Relaxed structures: ZrSn2S6

Biaxial strain was applied to ZrSn2S6 in the (001) plane. Positive strain is tensile. Indices refer to the conventional cell of the ordered crystal (C2/m). On the hexagonal axes of the simpler crystal in which Zr and Sn aren't told apart, (001) is of the type {0001}. The atoms and the rest of the lattice relaxed, so that the only stress is the imposed one.

ZrSn2S6 (C2/m), relaxed in rev-vdW-DF2 (Quantum ESPRESSO):
{"group": "C2/m", "cell": {"a": 19.226, "b": 3.67, "c": 5.864, "beta": 91.46}, "sites": [["S", "4i", 0.0555, 0.5, 0.2523], ["S", "4i", 0.1101, 0, 0.7469], ["S", "4i", 0.2226, 0, 0.2515], ["Sn", "4i", 0.1665, 0.5, 0.998], ["Zr", "2a", 0, 0, 0]]}

ZrSn2S6 (C2/m), -0.75% biaxial strain in the (001) plane, relaxed in r2SCAN+D3(BJ) (VASP):
{"group": "C2/m", "cell": {"a": 18.991, "b": 3.63, "c": 5.955, "beta": 91.08}, "sites": [["S", "4i", 0.056, 0.5, 0.2475], ["S", "4i", 0.1111, 0, 0.7521], ["S", "4i", 0.2223, 0, 0.2452], ["Sn", "4i", 0.1667, 0.5, 0.9982], ["Zr", "2a", 0, 0, 0]]}

ZrSn2S6 (C2/m), -0.75% biaxial strain in the (001) plane, relaxed in rev-vdW-DF2 (Quantum ESPRESSO):
{"group": "C2/m", "cell": {"a": 19.082, "b": 3.643, "c": 5.898, "beta": 91.37}, "sites": [["S", "4i", 0.0554, 0.5, 0.2531], ["S", "4i", 0.1102, 0, 0.7462], ["S", "4i", 0.2225, 0, 0.2515], ["Sn", "4i", 0.1664, 0.5, 0.9979], ["Zr", "2a", 0, 0, 0]]}

ZrSn2S6 (C2/m), -1.5% biaxial strain in the (001) plane, relaxed in r2SCAN+D3(BJ) (VASP):
{"group": "C2/m", "cell": {"a": 18.847, "b": 3.602, "c": 5.984, "beta": 91.02}, "sites": [["S", "4i", 0.0559, 0.5, 0.2485], ["S", "4i", 0.1111, 0, 0.7512], ["S", "4i", 0.2222, 0, 0.2455], ["Sn", "4i", 0.1666, 0.5, 0.9981], ["Zr", "2a", 0, 0, 0]]}

ZrSn2S6 (C2/m), -1.5% biaxial strain in the (001) plane, relaxed in rev-vdW-DF2 (Quantum ESPRESSO):
{"group": "C2/m", "cell": {"a": 18.938, "b": 3.615, "c": 5.934, "beta": 91.38}, "sites": [["S", "4i", 0.0555, 0.5, 0.2537], ["S", "4i", 0.1101, 0, 0.7455], ["S", "4i", 0.2224, 0, 0.2513], ["Sn", "4i", 0.1663, 0.5, 0.9976], ["Zr", "2a", 0, 0, 0]]}

ZrSn2S6 (C2/m), -2.25% biaxial strain in the (001) plane, relaxed in r2SCAN+D3(BJ) (VASP):
{"group": "C2/m", "cell": {"a": 18.704, "b": 3.575, "c": 6.012, "beta": 90.96}, "sites": [["S", "4i", 0.0558, 0.5, 0.2495], ["S", "4i", 0.1111, 0, 0.7503], ["S", "4i", 0.2222, 0, 0.2457], ["Sn", "4i", 0.1665, 0.5, 0.9981], ["Zr", "2a", 0, 0, 0]]}

ZrSn2S6 (C2/m), -2.25% biaxial strain in the (001) plane, relaxed in rev-vdW-DF2 (Quantum ESPRESSO):
{"group": "C2/m", "cell": {"a": 18.794, "b": 3.588, "c": 5.966, "beta": 91.31}, "sites": [["S", "4i", 0.0554, 0.5, 0.2545], ["S", "4i", 0.1101, 0, 0.7446], ["S", "4i", 0.2223, 0, 0.2512], ["Sn", "4i", 0.1662, 0.5, 0.9973], ["Zr", "2a", 0, 0, 0]]}

ZrSn2S6 (C2/m), -2.25% biaxial strain in the (001) plane, other dimensions held, relaxed in r2SCAN+D3(BJ) (VASP):
{"group": "C2/m", "cell": {"a": 18.704, "b": 3.575, "c": 5.925, "beta": 91.09}, "sites": [["S", "4i", 0.056, 0.5, 0.2528], ["S", "4i", 0.1109, 0, 0.7472], ["S", "4i", 0.2223, 0, 0.249], ["Sn", "4i", 0.1665, 0.5, 0.9981], ["Zr", "2a", 0, 0, 0]]}

ZrSn2S6 (C2/m), -2.25% biaxial strain in the (001) plane, other dimensions held, relaxed in rev-vdW-DF2 (Quantum ESPRESSO):
{"group": "C2/m", "cell": {"a": 18.794, "b": 3.588, "c": 5.863, "beta": 91.41}, "sites": [["S", "4i", 0.0554, 0.5, 0.2588], ["S", "4i", 0.11, 0, 0.7412], ["S", "4i", 0.2225, 0, 0.2555], ["Sn", "4i", 0.1662, 0.5, 0.9978], ["Zr", "2a", 0, 0, 0]]}
